Relaxed structures: VSnS3Se

Biaxial strain was applied to VSnS3Se in the (001) plane. Positive strain is tensile. Indices refer to the conventional cell of the ordered crystal (Ima2). The atoms and the rest of the lattice relaxed, so that the only stress is the imposed one.

VSnS3Se (Ima2), -2% biaxial strain in the (001) plane, spin-polarized, relaxed in PBEsol:
{"group": "Ima2", "cell": {"a": 7.598, "b": 10.08, "c": 6.595}, "sites": [["S", "4b", 0.25, 0.5162, 0.0206], ["S", "8c", 0.0277, 0.7459, 0.2566], ["Se", "4b", 0.25, 0.5038, 0.4666], ["Sn", "4a", 0, 0, 0.2545], ["V", "4b", 0.25, 0.7473, 0.9951]]}

VSnS3Se (Ima2), -2% biaxial strain in the (001) plane, spin-polarized, relaxed in r2SCAN:
{"group": "Ima2", "cell": {"a": 7.514, "b": 10.165, "c": 6.84}, "sites": [["S", "4b", 0.25, 0.5121, 0.0103], ["S", "8c", 0.0254, 0.7479, 0.2573], ["Se", "4b", 0.25, 0.5027, 0.4792], ["Sn", "4a", 0, 0, 0.2569], ["V", "4b", 0.25, 0.748, 0.989]]}

VSnS3Se (Ima2), -1% biaxial strain in the (001) plane, spin-polarized, relaxed in PBEsol:
{"group": "Ima2", "cell": {"a": 7.675, "b": 10.183, "c": 6.566}, "sites": [["S", "4b", 0.25, 0.0185, 0.0204], ["S", "8c", 0.0292, 0.2475, 0.2564], ["Se", "4b", 0.25, 0.0062, 0.4665], ["Sn", "4a", 0, 0, 0.7543], ["V", "4b", 0.25, 0.2472, 0.996]]}

VSnS3Se (Ima2), -1% biaxial strain in the (001) plane, spin-polarized, relaxed in r2SCAN:
{"group": "Ima2", "cell": {"a": 7.591, "b": 10.269, "c": 6.776}, "sites": [["S", "4b", 0.25, 0.5134, 0.0108], ["S", "8c", 0.0265, 0.7497, 0.2569], ["Se", "4b", 0.25, 0.5044, 0.4775], ["Sn", "4a", 0, 0, 0.2558], ["V", "4b", 0.25, 0.7472, 0.9921]]}

VSnS3Se (Ima2), +1% biaxial strain in the (001) plane, spin-polarized, relaxed in PBEsol:
{"group": "Ima2", "cell": {"a": 7.831, "b": 10.389, "c": 6.506}, "sites": [["S", "4b", 0.25, 0.523, 0.0208], ["S", "8c", 0.0325, 0.7492, 0.7555], ["Se", "4b", 0.25, 0.5104, 0.4665], ["Sn", "4a", 0, 0, 0.2539], ["V", "4b", 0.25, 0.7468, 0.9976]]}

VSnS3Se (Ima2), +1% biaxial strain in the (001) plane, spin-polarized, relaxed in r2SCAN:
{"group": "Ima2", "cell": {"a": 7.744, "b": 10.476, "c": 6.695}, "sites": [["S", "4b", 0.25, 0.5166, 0.0113], ["S", "8c", 0.0293, 0.7471, 0.7561], ["Se", "4b", 0.25, 0.5077, 0.4765], ["Sn", "4a", 0, 0, 0.255], ["V", "4b", 0.25, 0.7466, 0.9951]]}

VSnS3Se (Ima2), +2% biaxial strain in the (001) plane, spin-polarized, relaxed in PBEsol:
{"group": "Ima2", "cell": {"a": 7.908, "b": 10.492, "c": 6.479}, "sites": [["S", "4b", 0.25, 0.0252, 0.021], ["S", "8c", 0.0341, 0.2477, 0.7557], ["Se", "4b", 0.25, 0.0125, 0.4665], ["Sn", "4a", 0, 0, 0.7536], ["V", "4b", 0.25, 0.2464, 0.9975]]}

VSnS3Se (Ima2), +2% biaxial strain in the (001) plane, spin-polarized, relaxed in r2SCAN:
{"group": "Ima2", "cell": {"a": 7.821, "b": 10.58, "c": 6.664}, "sites": [["S", "4b", 0.25, 0.0183, 0.0112], ["S", "8c", 0.0308, 0.2457, 0.7564], ["Se", "4b", 0.25, 0.0094, 0.4764], ["Sn", "4a", 0, 0, 0.7547], ["V", "4b", 0.25, 0.2462, 0.9949]]}

VSnS3Se (Ima2), +2% biaxial strain in the (001) plane, other dimensions held, spin-polarized, relaxed in PBEsol:
{"group": "Ima2", "cell": {"a": 7.908, "b": 10.492, "c": 6.535}, "sites": [["S", "4b", 0.25, 0.0251, 0.0197], ["S", "8c", 0.0349, 0.2477, 0.7559], ["Se", "4b", 0.25, 0.0128, 0.468], ["Sn", "4a", 0, 0, 0.7534], ["V", "4b", 0.25, 0.2461, 0.9972]]}

VSnS3Se (Ima2), +2% biaxial strain in the (001) plane, other dimensions held, spin-polarized, relaxed in r2SCAN:
{"group": "Ima2", "cell": {"a": 7.821, "b": 10.58, "c": 6.728}, "sites": [["S", "4b", 0.25, 0.0183, 0.0097], ["S", "8c", 0.0316, 0.2457, 0.757], ["Se", "4b", 0.25, 0.0097, 0.4781], ["Sn", "4a", 0, 0, 0.7545], ["V", "4b", 0.25, 0.2457, 0.9937]]}
